Relaxed structures: Ag3Au5

One point defect at a time was put into Ag3Au5: Ag vacancy (next to 4 Ag and 8 Au); Au vacancy (next to 6 Ag and 6 Au); Au vacancy (next to 4 Ag and 8 Au). The perfect cell has 32 atoms. Its lattice was held, and the atoms relaxed.

A neutral Ag vacancy (next to 4 Ag and 8 Au) in Ag3Au5 (I4/mmm), 32-atom cell, relaxed in PBEsol (VASP):
{"group": "I4/mmm", "cell": {"a": 8.1, "c": 16.4}, "sites": [["Ag", "2b", 0, 0, 0.5], ["Ag", "4d", 0, 0.5, 0.25], ["Ag", "8f", 0.25, 0.25, 0.25], ["Ag", "8h", 0.2432, 0.2432, 0], ["Au", "4c", 0, 0.5, 0], ["Au", "4e", 0, 0, 0.251], ["Au", "16n", 0, 0.247, 0.1249], ["Au", "16n", 0, 0.2508, 0.3764]]}

A neutral Au vacancy (next to 6 Ag and 6 Au) in Ag3Au5 (I4/mmm), 32-atom cell, relaxed in PBEsol (VASP):
{"group": "C2/m", "cell": {"a": 18.291, "b": 8.1, "c": 8.1, "beta": 116.29}, "sites": [["Ag", "4i", 0.1235, 0.5, 0.872], ["Ag", "4i", 0.1244, 0, 0.375], ["Ag", "8j", 0.1226, 0.2545, 0.6225], ["Ag", "8j", 0.1248, 0.2499, 0.1244], ["Au", "2a", 0, 0, 0], ["Au", "2b", 0, 0.5, 0], ["Au", "2c", 0, 0, 0.5], ["Au", "4e", 0.25, 0.25, 0], ["Au", "4f", 0.25, 0.25, 0.5], ["Au", "4i", 0.1234, 0.5, 0.3745], ["Au", "4i", 0.1237, 0, 0.8732], ["Au", "4i", 0.2487, 0, 0.7495], ["Au", "4i", 0.2492, 0.5, 0.7491], ["Au", "8j", 0.0003, 0.2544, 0.2534]]}

A neutral Au vacancy (next to 4 Ag and 8 Au) in Ag3Au5 (I4/mmm), 32-atom cell, relaxed in PBEsol (VASP):
{"group": "I4/mmm", "cell": {"a": 8.1, "c": 16.4}, "sites": [["Ag", "4c", 0, 0.5, 0], ["Ag", "4e", 0, 0, 0.2488], ["Ag", "8f", 0.25, 0.25, 0.25], ["Ag", "8h", 0.2421, 0.2421, 0.5], ["Au", "2a", 0, 0, 0], ["Au", "4d", 0, 0.5, 0.25], ["Au", "16n", 0, 0.2461, 0.3755], ["Au", "16n", 0, 0.251, 0.1235]]}
